Tetragonal GdRuNiSi2 from first principles

The starting structure is that of GdRu2Si2 (I4/mmm), with 1/2 of the Ru replaced by Ni in one ordered arrangement.

PBE: plane-wave DFT (VASP), gave the structure
SevenNet-l3i5: machine-learned potential, relaxed for itself
r2SCAN: meta-GGA DFT (VASP), at the PBE geometry

Computing times, on virtual CPUs of a shared server
Method | k-points | One run
PBE (VASP) | 10×10×10 | 6 min on 16 CPUs
r2SCAN (VASP) | 10×10×10 | 19 min on 6 CPUs
SevenNet-l3i5 | n/a | under 1 s on 1 CPU
One run is the wall time to compute the 5-atom cell from scratch, at fixed geometry with those k-points, plus any analysis of its bands, orbitals and charges, which differs between methods.

The density of states is a broadened average over interpolated bands, and can be 20% or more from the value at the Fermi level itself. PBE: Without U the 4f levels lie too near the Fermi level. r2SCAN: Without U the 4f levels lie too near the Fermi level. The spins were started parallel, and another order may lie lower.

Formation energy (eV/atom): PBE gives −0.845, SevenNet-l3i5 gives −0.866
Spin moment per atom (μB): PBE gives 1.42, r2SCAN gives 1.45
Volume per atom (Å³): PBE gives 15.99, SevenNet-l3i5 gives 16.13
Bulk modulus (GPa): SevenNet-l3i5 gives 138
Density of states at E_F (states/eV per atom): PBE gives 0.53, r2SCAN gives 0.45

It has no band gap in PBE, and the states at the Fermi level are mainly Ru d and Ni d.

At 0 K, SevenNet-l3i5 finds no imaginary vibration in a supercell of 40 atoms.

data_GdRuNiSi2
_symmetry_space_group_name_H-M 'I-4m2'
_symmetry_Int_Tables_number 119
_cell_length_a 3.985
_cell_length_b 3.985
_cell_length_c 10.07
_cell_angle_alpha 90
_cell_angle_beta 90
_cell_angle_gamma 90
loop_
_atom_site_label
_atom_site_fract_x
_atom_site_fract_y
_atom_site_fract_z
Si1 0 0 0.376
Ni1 0 0.5 0.25
Ru1 0.5 0 0.25
Gd1 0 0 0